Cd3Zn4Te7 (R3m)

The starting structure is that of ZnTe (F-43m), with 3/7 of the Zn replaced by Cd in one ordered arrangement.

How was it computed?
Structure relaxed by r2SCAN in our DFT code. Relaxed separately: PBEsol (our DFT code) and the machine-learned potential SevenNet-l3i5.

Computing times, on virtual CPUs of a shared AMD EPYC server
Method | k-points | One run
r2SCAN (our DFT code) | 6×6×6 | 2.1 min on 2 CPUs
r2SCAN (VASP) | 6×6×6 | not given
PBEsol (our DFT code) | 6×6×6 | 2.5 min on 1 CPU
r2SCAN+D3(BJ) (VASP) | 6×6×6 | not given
TM (VASP) | 6×6×6 | not given
HSE06 (our DFT code) | 3×3×3 | 70 s on 4 CPUs
HSE06 (VASP) | 3×3×3 | not given
SevenNet-l3i5 | n/a | under 1 s on 1 CPU
One run is the wall time to compute the 14-atom cell from scratch, at fixed geometry with those k-points, plus any analysis of its bands, orbitals and charges, which differs between methods. Semilocal runs correct the energies, forces and stresses of HSE06 (our DFT code) and HSE06 (VASP) for a coarse k-mesh, and a single run's time leaves them out.

Where are the atoms?
The crystal is trigonal (R3m). Its primitive cell in fractional coordinates:
a, b, c = 4.448, 4.448, 25.755 Å; α, β, γ = 94.95°, 90°, 60°
Zn 0.3552 0.2897 0.9345
Zn 0.5022 0.9957 0.4935
Zn 0.2139 0.5721 0.3582
Zn 0.6434 0.7132 0.0699
Cd 0.0693 0.8614 0.7922
Cd 0.7869 0.4262 0.6393
Cd 0.9281 0.1439 0.2158
Te 0.0326 0.9349 0.9024
Te 0.7503 0.4994 0.7492
Te 0.4678 0.0644 0.5966
Te 0.1795 0.641 0.4616
Te 0.8913 0.2173 0.326
Te 0.609 0.782 0.173
Te 0.3207 0.3586 0.038

Zn has 4 Te at 2.64 to 2.70 Å; Cd has 4 Te at 2.79 to 2.82 Å.

What does the calculation predict?
Property | Method and value
Formation energy (eV/atom) | r2SCAN gives −0.544, PBEsol gives −0.373, SevenNet-l3i5 gives −0.464
Bulk modulus (GPa) | PBEsol gives 45, SevenNet-l3i5 gives 39
Shear modulus (GPa) | PBEsol gives 18, SevenNet-l3i5 gives 16

What is known of its stability?
At 0 K, PBEsol finds no imaginary vibration at the zone centre.